Relaxed structures: RbCrCl3

Films of RbCrCl3 with (100) faces were cut to different thicknesses. Each has the bulk's composition, and bare surfaces. The in-plane lattice was held at the bulk's, and all atoms relaxed.

RbCrCl3 (C2/m), spin-polarized, not the ground state, relaxed in r2SCAN+rVV10:
{"group": "C2/m", "cell": {"a": 12.015, "b": 6.911, "c": 6.243, "beta": 93.4}, "sites": [["Cl", "4i", 0.1675, 0, 0.8186], ["Cl", "8j", 0.081, 0.2422, 0.2825], ["Cr", "2a", 0, 0, 0], ["Cr", "2c", 0, 0, 0.5], ["Rb", "4i", 0.1658, 0.5, 0.7383]]}

The (100) surface of RbCrCl3 (C2/m), 6.0 Å film, spin-polarized, not the ground state, relaxed in HSE06:
10
Lattice="6.4781 0 0 0 7.119 0 0 0 17.0044" pbc="T T F"
Cl 5.613 3.56 6.497
Rb 5.083 0 6.743
Cl 2.19 1.875 7.546
Cl 2.19 5.245 7.546
Cr 0.408 3.56 8.502
Cr 3.647 3.56 8.502
Cl 5.103 1.875 9.458
Cl 5.103 5.245 9.458
Rb 2.21 0 10.262
Cl 1.681 3.56 10.507

The (100) surface of RbCrCl3 (C2/m), 6.0 Å film, spin-polarized, not the ground state, relaxed in PBEsol:
10
Lattice="6.1865 0 0 0 6.9218 0 0 0 17.0044" pbc="T T F"
Cl 5.288 3.461 6.538
Rb 4.975 0 6.792
Cl 2.063 1.796 7.522
Cl 2.063 5.126 7.522
Cr 0.389 3.461 8.502
Cr 3.483 3.461 8.502
Cl 4.902 1.796 9.482
Cl 4.902 5.126 9.482
Rb 1.99 0 10.212
Cl 1.677 3.461 10.467

The (100) surface of RbCrCl3 (C2/m), 6.0 Å film, spin-polarized, not the ground state, relaxed in r2SCAN:
10
Lattice="6.3447 0 0 0 7.013 0 0 0 17.0044" pbc="T T F"
Cl 5.474 3.506 6.498
Rb 5.082 0 6.748
Cl 2.134 1.821 7.525
Cl 2.134 5.192 7.525
Cr 0.399 3.506 8.502
Cr 3.572 3.506 8.502
Cl 5.009 1.821 9.479
Cl 5.009 5.192 9.479
Rb 2.061 0 10.257
Cl 1.669 3.506 10.506

The (100) surface of RbCrCl3 (C2/m), 6.0 Å film, spin-polarized, not the ground state, relaxed in r2SCAN+rVV10:
10
Lattice="6.2479 0 0 0 6.9113 0 0 0 17.0044" pbc="T T F"
Cl 5.372 3.456 6.501
Rb 5.064 0 6.753
Cl 2.095 1.772 7.511
Cl 2.095 5.14 7.511
Cr 0.393 3.456 8.502
Cr 3.517 3.456 8.502
Cl 4.94 1.772 9.493
Cl 4.94 5.14 9.493
Rb 1.97 0 10.252
Cl 1.662 3.456 10.504

The (100) surface of RbCrCl3 (C2/m), 12.0 Å film, spin-polarized, not the ground state, relaxed in r2SCAN+rVV10:
20
Lattice="6.2479 0 0 0 6.9113 0 0 0 23.0182" pbc="T T F"
Cl 5.387 3.456 6.479
Rb 5.151 0 6.784
Cl 2.093 1.753 7.533
Cl 2.093 5.158 7.533
Cr 0.415 3.456 8.475
Cr 3.52 3.456 8.453
Cl 4.931 1.8 9.491
Cl 4.931 5.112 9.491
Rb 2.169 0 10.513
Cl 1.655 3.456 10.495
Cl 5.772 0 12.524
Rb 5.259 3.456 12.505
Cl 2.496 1.656 13.527
Cl 2.496 5.255 13.527
Cr 0.764 0 14.544
Cr 3.907 0 14.565
Cl 5.335 1.703 15.485
Cl 5.335 5.208 15.485
Rb 2.276 3.456 16.234
Cl 2.041 0 16.539

The (100) surface of RbCrCl3 (C2/m), 18.0 Å film, spin-polarized, not the ground state, relaxed in HSE06:
30
Lattice="6.4781 0 0 0 7.119 0 0 0 29.032" pbc="T T F"
Cl 5.554 3.56 6.328
Rb 5.113 0 6.636
Cl 2.116 1.862 7.417
Cl 2.116 5.257 7.417
Cr 0.36 3.56 8.322
Cr 3.579 3.56 8.297
Cl 5.021 1.907 9.31
Cl 5.021 5.212 9.31
Rb 2.249 0 10.443
Cl 1.581 3.56 10.358
Rb 5.425 3.56 12.448
Cl 6.057 0 12.491
Cl 2.607 1.667 13.573
Cl 2.607 5.452 13.573
Cr 0.815 0 14.516
Cr 4.054 0 14.516
Cl 5.502 1.667 15.459
Cl 5.502 5.452 15.459
Cl 2.051 0 16.541
Rb 2.684 3.56 16.584
Rb 5.86 0 18.589
Cl 0.05 3.56 18.674
Cl 3.088 1.907 19.722
Cl 3.088 5.212 19.722
Cr 1.27 3.56 20.71
Cr 4.53 3.56 20.735
Cl 5.992 1.862 21.615
Cl 5.992 5.257 21.615
Rb 2.996 0 22.396
Cl 2.555 3.56 22.704

The (100) surface of RbCrCl3 (C2/m), 18.0 Å film, spin-polarized, not the ground state, relaxed in PBEsol:
30
Lattice="6.1865 0 0 0 6.9218 0 0 0 29.032" pbc="T T F"
Cl 5.307 3.461 6.506
Rb 5.043 0 6.816
Cl 2.058 1.776 7.543
Cl 2.058 5.145 7.543
Cr 3.48 3.461 8.445
Cr 0.407 3.461 8.469
Cl 4.886 1.825 9.473
Cl 4.886 5.097 9.473
Rb 2.159 0 10.518
Cl 1.652 3.461 10.46
Cl 5.713 0 12.53
Rb 5.23 3.461 12.513
Cl 2.462 1.655 13.56
Cl 2.462 5.267 13.56
Cr 0.779 0 14.516
Cr 3.872 0 14.516
Cl 5.281 1.655 15.472
Cl 5.281 5.267 15.472
Cl 2.031 0 16.501
Rb 2.514 3.461 16.519
Rb 5.584 0 18.514
Cl 6.092 3.461 18.572
Cl 2.858 1.825 19.559
Cl 2.858 5.097 19.559
Cr 1.15 3.461 20.563
Cr 4.263 3.461 20.587
Cl 5.686 1.776 21.489
Cl 5.686 5.145 21.489
Rb 2.7 0 22.216
Cl 2.437 3.461 22.526

The (100) surface of RbCrCl3 (C2/m), 18.0 Å film, spin-polarized, not the ground state, relaxed in r2SCAN:
30
Lattice="6.3447 0 0 0 7.013 0 0 0 29.032" pbc="T T F"
Cl 5.463 3.506 6.407
Rb 5.166 0 6.715
Cl 2.107 1.803 7.475
Cl 2.107 5.21 7.475
Cr 0.399 3.506 8.403
Cr 3.55 3.506 8.379
Cl 4.975 1.851 9.408
Cl 4.975 5.162 9.408
Cl 1.633 3.506 10.429
Rb 2.223 0 10.481
Cl 5.896 0 12.498
Rb 5.341 3.506 12.496
Cl 2.542 1.673 13.555
Cl 2.542 5.34 13.555
Cr 0.798 0 14.516
Cr 3.971 0 14.516
Cl 5.4 1.673 15.477
Cl 5.4 5.34 15.477
Cl 2.045 0 16.534
Rb 2.601 3.506 16.536
Rb 5.718 0 18.551
Cl 6.309 3.506 18.603
Cl 2.966 1.851 19.624
Cl 2.966 5.162 19.624
Cr 1.198 3.506 20.629
Cr 4.392 3.506 20.653
Cl 5.835 1.803 21.557
Cl 5.835 5.21 21.557
Rb 2.775 0 22.317
Cl 2.479 3.506 22.625

The (100) surface of RbCrCl3 (C2/m), 18.0 Å film, spin-polarized, not the ground state, relaxed in r2SCAN+rVV10:
30
Lattice="6.2479 0 0 0 6.9113 0 0 0 29.032" pbc="T T F"
Cl 5.355 3.456 6.494
Rb 5.121 0 6.801
Cl 2.063 1.753 7.547
Cl 2.063 5.158 7.547
Cr 0.385 3.456 8.488
Cr 3.489 3.456 8.468
Cl 4.901 1.802 9.506
Cl 4.901 5.109 9.506
Rb 2.165 0 10.521
Cl 1.628 3.456 10.505
Cl 5.777 0 12.509
Rb 5.27 3.456 12.533
Cl 2.493 1.673 13.544
Cl 2.493 5.238 13.544
Cr 0.786 0 14.516
Cr 3.91 0 14.516
Cl 5.327 1.673 15.488
Cl 5.327 5.238 15.488
Cl 2.044 0 16.523
Rb 2.55 3.456 16.498
Rb 5.655 0 18.511
Cl 6.192 3.456 18.527
Cl 2.919 1.802 19.526
Cl 2.919 5.109 19.526
Cr 1.188 3.456 20.544
Cr 4.331 3.456 20.564
Cl 5.758 1.753 21.485
Cl 5.758 5.158 21.485
Rb 2.7 0 22.231
Cl 2.466 3.456 22.538
